HfCo4Ga3 (I4/mmm)

HfCo4Ga3 was built from TaCo4Ga3 (I4/mmm) by replacing Ta by Hf.

Method
Structure relaxed by PBEsol in the program VASP. Relaxed separately: the machine-learned potential PET-OMat-S.

Computing times, on virtual CPUs of a shared Intel Xeon server
Method | k-points | One run
PBEsol (VASP) | 9×9×9 | not given
mBEEF (VASP) | 9×9×9 | not given
rSCAN (GPAW) | 9×9×9 | 5.7 min on 6 CPUs
PET-OMat-S | n/a | under 1 s on 1 CPU
PBEsol+DMFT (w2dynamics) | 10×10×10 | not given
One run is the wall time to compute the 8-atom cell from scratch, at fixed geometry with those k-points, plus any analysis of its bands, orbitals and charges, which differs between methods. DMFT's k-points and times are for primitive cells, which can have fewer atoms, and one run covers its bands and all the iterations of its loop.

The properties listed below are for a state with no moment on Co. The density of states is a broadened average over interpolated bands, and can be 20% or more from the value at the Fermi level itself.

Structure
data_HfCo4Ga3
_symmetry_space_group_name_H-M 'I4/mmm'
_symmetry_Int_Tables_number 139
_cell_length_a 3.999
_cell_length_b 3.999
_cell_length_c 12.294
_cell_angle_alpha 90
_cell_angle_beta 90
_cell_angle_gamma 90
loop_
_atom_site_label
_atom_site_fract_x
_atom_site_fract_y
_atom_site_fract_z
Co1 0 0.5 0.1325
Ga1 0 0 0.5
Ga2 0 0 0.25
Hf1 0 0 0

Properties
Property | Method and value
Formation energy (eV/atom) | PBEsol gives −0.430, PET-OMat-S gives −0.372
Volume per atom (Å³) | PBEsol gives 12.29, PET-OMat-S gives 12.83
Bulk modulus (GPa) | PET-OMat-S gives 164
Density of states at E_F (states/eV per atom) | PBEsol gives 0.60

It has no band gap in PBEsol, and the states at the Fermi level are mainly Co d. Dynamical mean-field theory (PBEsol+DMFT in w2dynamics; U = 7.3 eV and J = 0.88 eV on Co d) describes the paramagnet at 600 K. Such results depend on U and J. The paramagnet is a Fermi liquid. It has a mass enhancement of 1.5 and no large unscreened d moment.

Stability
At 0 K, PET-OMat-S finds no imaginary vibration in a supercell of 64 atoms.